Crystal record: Na4Br2IClF4 (Amm2)

Na4Br2IClF4 was built from Cs2BrClF2 (I4mm) by replacing 50% of the Cl by I in an ordered pattern, then replacing Cs by Na.

Our DFT code relaxed the cell in r2SCAN, with our DFT code's soft PAW datasets, plane waves to 500 eV, Gaussian smearing of 0.02 eV. That geometry also served for the hybrid HSE06 (our DFT code).

Computing times, on virtual CPUs of a shared AMD EPYC server
Method | k-points | One run
r2SCAN (our DFT code) | 6×6×6 | 2 min on 1 CPU
r2SCAN+SOC (our DFT code) | 6×6×6 | 87 s on 4 CPUs
DD-PBE0 (VASP) | 3×3×3 | not given
HSE06 (our DFT code) | 4×4×4 | 83 s on 2 CPUs
One run is the wall time to compute the 12-atom cell from scratch, at fixed geometry with those k-points, plus any analysis of its bands, orbitals and charges, which differs between methods. One run of DD-PBE0 (VASP) leaves out the run for its permittivity. Semilocal runs correct the energies, forces and stresses of HSE06 (our DFT code) for a coarse k-mesh, and a single run's time leaves them out.

An atom moved by 1.0 Å as the cell relaxed, so its bonds may not be those that it was built with. The cell's proportions changed by 42% as it relaxed. Spin-orbit coupling is left out of the properties listed below, though the crystal holds I. The formation energy's elemental references include the Br2 molecule and the I2 molecule. The HSE06 k-mesh is coarse, which can put its gap about 0.05 eV off.

The crystal is orthorhombic (Amm2). Its primitive cell in extended XYZ format, in Å:
12
Lattice="3.3075 3.3075 0 3.3185 -3.3185 0 -1.6538 -1.6538 -11.1476" pbc="T T T"
F 1.654 1.654 -0.685
F 1.659 -1.659 -0.605
F 3.313 -0.006 -2.846
F 0 0 -2.824
I 3.313 -0.006 -5.424
Cl 0 0 -7.24
Br 3.313 -0.006 -7.917
Br 0 0 -9.409
Na 0 0 -0.566
Na 3.313 -0.006 -0.517
Na 1.654 1.654 -2.959
Na 1.659 -1.659 -2.867

Band gap (eV): r2SCAN gives 2.20, HSE06 gives 3.12
Formation energy (eV/atom): r2SCAN gives −1.944
Volume per atom (Å³): r2SCAN gives 20.39
Mean static permittivity: r2SCAN gives 5.0

In r2SCAN the valence edge is mainly Br p and I p; the conduction edge is mainly Br p and I p. The hybrid DD-PBE0 in the program VASP disagrees on the band gap, giving 4.99 eV. Local-orbital LDA in the program SIESTA disagrees on the volume per atom, giving 18.71 Å³.

At 0 K, r2SCAN finds no imaginary vibration at the zone centre, though the machine-learned potential SevenNet-l3i5 finds it unstable, with imaginary vibration in a supercell of 48 atoms (down to 26i cm⁻¹).